Hg4SSeTe2 (P3m1)

This crystal was modelled from Zn4SSeTe2 (P3m1; itself made from ZnTe by substitution) by replacing Zn by Hg.

We optimised the atoms and lattice with plane-wave PBEsol in GPAW, keeping the symmetry. For comparison we relaxed it with the machine-learned potential MACE-MPA-0 and revPBE (VASP).

Computing times, on virtual CPUs of a shared server
Method | k-points | One run
PBEsol (GPAW) | 7×7×2 | 2.7 min on 2 CPUs
revPBE (VASP) | 7×7×2 | not given
MACE-MPA-0 | n/a | under 1 s on 1 CPU
One run is the wall time to compute the 8-atom cell from scratch, at fixed geometry with those k-points, plus any analysis of its bands, orbitals and charges, which differs between methods.

The formation energy's elemental references include the S8 molecule.

The crystal is trigonal (P3m1). Its primitive cell in extended XYZ format, in Å:
8
Lattice="4.4314 0 0 -2.2157 3.8377 0 0 0 14.5091" pbc="T T T"
S 0 0 6.48
Hg 2.216 1.279 0.055
Hg 0 0 3.93
Hg 2.216 1.279 7.142
Hg 0 0 10.656
Se 2.216 1.279 9.82
Te 2.216 1.279 2.848
Te 0 0 13.478

At 0 K, MACE-MPA-0 finds no imaginary vibration in a supercell of 32 atoms.

Property | Method and value
Formation energy (eV/atom) | PBEsol gives −0.167, MACE-MPA-0 gives −0.160
Volume per atom (Å³) | PBEsol gives 30.84, MACE-MPA-0 gives 33.04, revPBE gives 33.96
Bulk modulus (GPa) | MACE-MPA-0 gives 38

It has no band gap in PBEsol. mBJ in the program VASP has no result, as it failed a test of convergence.